Relaxed structures: AgSbS2

Biaxial strain was applied to AgSbS2 in the (100) plane. Positive strain is tensile. The atoms and the rest of the lattice relaxed, so that the only stress is the imposed one.

AgSbS2 (C2/c), relaxed in r2SCAN (VASP):
{"group": "C2/c", "cell": {"a": 12.776, "b": 4.619, "c": 13.257, "beta": 98.68}, "sites": [["Ag", "4a", 0, 0, 0], ["Ag", "4e", 0, 0.4892, 0.75], ["S", "8f", 0.1089, 0.3069, 0.9144], ["S", "8f", 0.1438, 0.1531, 0.1991], ["Sb", "8f", 0.2458, 0.027, 0.3728]]}

AgSbS2 (C2/c), relaxed in PBEsol (VASP):
{"group": "C2/c", "cell": {"a": 12.716, "b": 4.336, "c": 13.058, "beta": 100.08}, "sites": [["Ag", "4a", 0, 0, 0], ["Ag", "4e", 0, 0.4902, 0.75], ["S", "8f", 0.1114, 0.3189, 0.918], ["S", "8f", 0.1409, 0.1469, 0.1965], ["Sb", "8f", 0.2496, 0.45, 0.6219]]}

AgSbS2 (C2/c), -2.4% biaxial strain in the (100) plane, relaxed in r2SCAN (VASP):
{"group": "P-1", "cell": {"a": 4.504, "b": 6.917, "c": 12.945, "alpha": 97.34, "beta": 90.0, "gamma": 108.99}, "sites": [["Ag", "1c", 0, 0.5, 0], ["Ag", "1g", 0, 0.5, 0.5], ["Ag", "2i", 0.4984, 0.5001, 0.7499], ["S", "2i", 0.001, 0.2093, 0.8026], ["S", "2i", 0.2103, 0.2825, 0.084], ["S", "2i", 0.2918, 0.7907, 0.6974], ["S", "2i", 0.4279, 0.7175, 0.416], ["Sb", "2i", 0.2154, 0.9864, 0.3748], ["Sb", "2i", 0.2711, 0.9864, 0.8748]]}

AgSbS2 (C2/c), -2.4% biaxial strain in the (100) plane, relaxed in PBEsol (VASP):
{"group": "P-1", "cell": {"a": 4.233, "b": 6.853, "c": 12.739, "alpha": 81.74, "beta": 89.99, "gamma": 72.02}, "sites": [["Ag", "1a", 0, 0, 0], ["Ag", "1b", 0, 0, 0.5], ["Ag", "2i", 0.4907, 0, 0.25], ["S", "2i", 0.0097, 0.7148, 0.6945], ["S", "2i", 0.2291, 0.2192, 0.5808], ["S", "2i", 0.2755, 0.715, 0.1945], ["S", "2i", 0.4482, 0.7806, 0.9192], ["Sb", "2i", 0.201, 0.5076, 0.8791], ["Sb", "2i", 0.2912, 0.5078, 0.3791]]}

AgSbS2 (C2/c), -1.2% biaxial strain in the (100) plane, relaxed in r2SCAN (VASP):
{"group": "C2/c", "cell": {"a": 12.925, "b": 4.559, "c": 13.104, "beta": 98.32}, "sites": [["Ag", "4a", 0, 0, 0], ["Ag", "4e", 0, 0.4945, 0.75], ["S", "8f", 0.1092, 0.312, 0.9153], ["S", "8f", 0.1445, 0.1507, 0.1983], ["Sb", "8f", 0.2448, 0.0283, 0.3739]]}

AgSbS2 (C2/c), -1.2% biaxial strain in the (100) plane, relaxed in PBEsol (VASP):
{"group": "P-1", "cell": {"a": 4.285, "b": 6.786, "c": 12.896, "alpha": 80.88, "beta": 89.99, "gamma": 71.6}, "sites": [["Ag", "1a", 0, 0, 0], ["Ag", "1b", 0, 0, 0.5], ["Ag", "2i", 0.4967, 0, 0.75], ["S", "2i", 0.0024, 0.2833, 0.3043], ["S", "2i", 0.213, 0.2225, 0.5815], ["S", "2i", 0.2857, 0.7169, 0.1957], ["S", "2i", 0.4354, 0.7774, 0.9185], ["Sb", "2i", 0.1976, 0.5018, 0.879], ["Sb", "2i", 0.3005, 0.5019, 0.379]]}

AgSbS2 (C2/c), +1.2% biaxial strain in the (100) plane, relaxed in r2SCAN (VASP):
{"group": "P-1", "cell": {"a": 4.67, "b": 6.74, "c": 13.428, "alpha": 81.78, "beta": 90.0, "gamma": 69.73}, "sites": [["Ag", "1a", 0, 0, 0], ["Ag", "1b", 0, 0, 0.5], ["Ag", "2i", 0.4851, 0, 0.75], ["S", "2i", 0.0105, 0.2867, 0.3], ["S", "2i", 0.1959, 0.216, 0.5866], ["S", "2i", 0.2971, 0.7134, 0.2], ["S", "2i", 0.4119, 0.7839, 0.9134], ["Sb", "2i", 0.2215, 0.5082, 0.8712], ["Sb", "2i", 0.2703, 0.5083, 0.3712]]}

AgSbS2 (C2/c), +1.2% biaxial strain in the (100) plane, relaxed in PBEsol (VASP):
{"group": "P-1", "cell": {"a": 4.389, "b": 6.649, "c": 13.214, "alpha": 80.21, "beta": 89.99, "gamma": 70.73}, "sites": [["Ag", "1a", 0, 0, 0], ["Ag", "1b", 0, 0, 0.5], ["Ag", "2i", 0.4856, 0, 0.75], ["S", "2i", 0.0073, 0.2804, 0.3028], ["S", "2i", 0.2048, 0.2222, 0.5826], ["S", "2i", 0.2877, 0.7197, 0.1972], ["S", "2i", 0.4269, 0.7777, 0.9174], ["Sb", "2i", 0.2046, 0.4975, 0.877], ["Sb", "2i", 0.2978, 0.4976, 0.377]]}

AgSbS2 (C2/c), +2.4% biaxial strain in the (100) plane, relaxed in r2SCAN (VASP):
{"group": "C2/c", "cell": {"a": 12.515, "b": 4.726, "c": 13.584, "beta": 98.88}, "sites": [["Ag", "4a", 0, 0, 0], ["Ag", "4e", 0, 0.4821, 0.75], ["S", "8f", 0.1071, 0.3005, 0.9123], ["S", "8f", 0.1429, 0.1547, 0.2008], ["Sb", "8f", 0.2462, 0.0221, 0.3698]]}

AgSbS2 (C2/c), +2.4% biaxial strain in the (100) plane, relaxed in PBEsol (VASP):
{"group": "P-1", "cell": {"a": 4.441, "b": 6.584, "c": 13.368, "alpha": 80.01, "beta": 89.99, "gamma": 70.29}, "sites": [["Ag", "1a", 0, 0, 0], ["Ag", "1b", 0, 0, 0.5], ["Ag", "2i", 0.4819, 0, 0.75], ["S", "2i", 0.0075, 0.279, 0.3022], ["S", "2i", 0.2032, 0.2212, 0.5831], ["S", "2i", 0.2865, 0.7211, 0.1978], ["S", "2i", 0.4243, 0.7788, 0.9168], ["Sb", "2i", 0.2094, 0.4961, 0.8758], ["Sb", "2i", 0.2943, 0.4962, 0.3758]]}

AgSbS2 (C2/c), +2.4% biaxial strain in the (100) plane, other dimensions held, relaxed in r2SCAN (VASP):
{"group": "C2/c", "cell": {"a": 12.788, "b": 4.726, "c": 13.587, "beta": 98.87}, "sites": [["Ag", "4a", 0, 0, 0], ["Ag", "4e", 0, 0.4829, 0.75], ["S", "8f", 0.1068, 0.2933, 0.9109], ["S", "8f", 0.1445, 0.164, 0.2006], ["Sb", "8f", 0.2439, 0.0272, 0.3694]]}

AgSbS2 (C2/c), +2.4% biaxial strain in the (100) plane, other dimensions held, relaxed in PBEsol (VASP):
{"group": "P-1", "cell": {"a": 4.441, "b": 6.739, "c": 13.371, "alpha": 99.73, "beta": 90.01, "gamma": 109.24}, "sites": [["Ag", "1c", 0, 0.5, 0], ["Ag", "1g", 0, 0.5, 0.5], ["Ag", "2i", 0.4889, 0.5, 0.25], ["S", "2i", 0.0137, 0.2168, 0.8022], ["S", "2i", 0.198, 0.2806, 0.0845], ["S", "2i", 0.2969, 0.7833, 0.6978], ["S", "2i", 0.4175, 0.7194, 0.4156], ["Sb", "2i", 0.2036, 0.9974, 0.3751], ["Sb", "2i", 0.2939, 0.9974, 0.8752]]}
